Relaxed structures: NiSi

In NiSi, every Si atom was replaced by Al or Ge. Each began in the structure of NiSi, and the atoms and the lattice relaxed within its symmetry.

NiSi (P213), relaxed in revTPSS (VASP):
{"group": "P2_13", "cell": {"a": 4.457}, "sites": [["Ni", "4a", 0.1008, 0.1008, 0.1008], ["Si", "4a", 0.0966, 0.5966, 0.9034]]}

NiSi (P213), relaxed in MS1 (VASP):
{"group": "P2_13", "cell": {"a": 4.463}, "sites": [["Ni", "4a", 0.1, 0.1, 0.1], ["Si", "4a", 0.0961, 0.5961, 0.9039]]}

NiAl (P213), relaxed in LDA (GPAW):
{"group": "P2_13", "cell": {"a": 4.532}, "sites": [["Al", "4a", 0.0941, 0.5941, 0.9059], ["Ni", "4a", 0.104, 0.104, 0.104]]}

NiAl (P213), relaxed in MS1 (VASP):
{"group": "P2_13", "cell": {"a": 4.582}, "sites": [["Al", "4a", 0.0939, 0.5939, 0.9061], ["Ni", "4a", 0.104, 0.104, 0.104]]}

NiGe (P213), relaxed in revTPSS (VASP):
{"group": "P2_13", "cell": {"a": 4.65}, "sites": [["Ge", "4a", 0.0929, 0.5929, 0.9071], ["Ni", "4a", 0.105, 0.105, 0.105]]}

NiGe (P213), relaxed in MS1 (VASP):
{"group": "P2_13", "cell": {"a": 4.648}, "sites": [["Ge", "4a", 0.0915, 0.5915, 0.9085], ["Ni", "4a", 0.1056, 0.1056, 0.1056]]}

NiGe (P213), relaxed in WC (SIESTA):
{"group": "P2_13", "cell": {"a": 4.683}, "sites": [["Ge", "4a", 0.0923, 0.5923, 0.9077], ["Ni", "4a", 0.1056, 0.1056, 0.1056]]}

NiGe (P213), held on the lattice of NiSi, relaxed in r2SCAN (VASP):
{"group": "P2_13", "cell": {"a": 4.465}, "sites": [["Ge", "4a", 0.0942, 0.5942, 0.9058], ["Ni", "4a", 0.1033, 0.1033, 0.1033]]}

NiGe (P213), held on the lattice of NiSi, relaxed in PBEsol (VASP):
{"group": "P2_13", "cell": {"a": 4.469}, "sites": [["Ge", "4a", 0.094, 0.594, 0.906], ["Ni", "4a", 0.1027, 0.1027, 0.1027]]}

NiGe (P213), held on the lattice of NiSi, relaxed in LDA (GPAW):
{"group": "P2_13", "cell": {"a": 4.436}, "sites": [["Ge", "4a", 0.0938, 0.5938, 0.9062], ["Ni", "4a", 0.1027, 0.1027, 0.1027]]}

NiGe (P213), held on the lattice of NiSi, relaxed in MS1 (VASP):
{"group": "P2_13", "cell": {"a": 4.463}, "sites": [["Ge", "4a", 0.0952, 0.5952, 0.9048], ["Ni", "4a", 0.1026, 0.1026, 0.1026]]}
